Relaxed structures: Pt3Hg3Ga2

In Pt3Hg3Ga2, every Hg atom was replaced by Zn or Cd. Each began in the structure of Pt3Hg3Ga2, and the atoms and the lattice relaxed within its symmetry.

Pt3Zn3Ga2 (Pm), held on the lattice of Pt3Hg3Ga2, relaxed in PBE (VASP):
{"group": "Pm", "cell": {"a": 5.087, "b": 4.024, "c": 8.238, "beta": 96.24}, "sites": [["Ga", "1a", 0.4234, 0, 0.8915], ["Ga", "1b", 0.6969, 0.5, 0.6895], ["Pt", "1a", 0.9245, 0, 0.8643], ["Pt", "1b", 0.2063, 0.5, 0.7019], ["Pt", "1b", 0.6624, 0.5, 0.0389], ["Zn", "1a", 0.0882, 0, 0.5098], ["Zn", "1a", 0.8265, 0, 0.2229], ["Zn", "1b", 0.1718, 0.5, 0.0812]]}
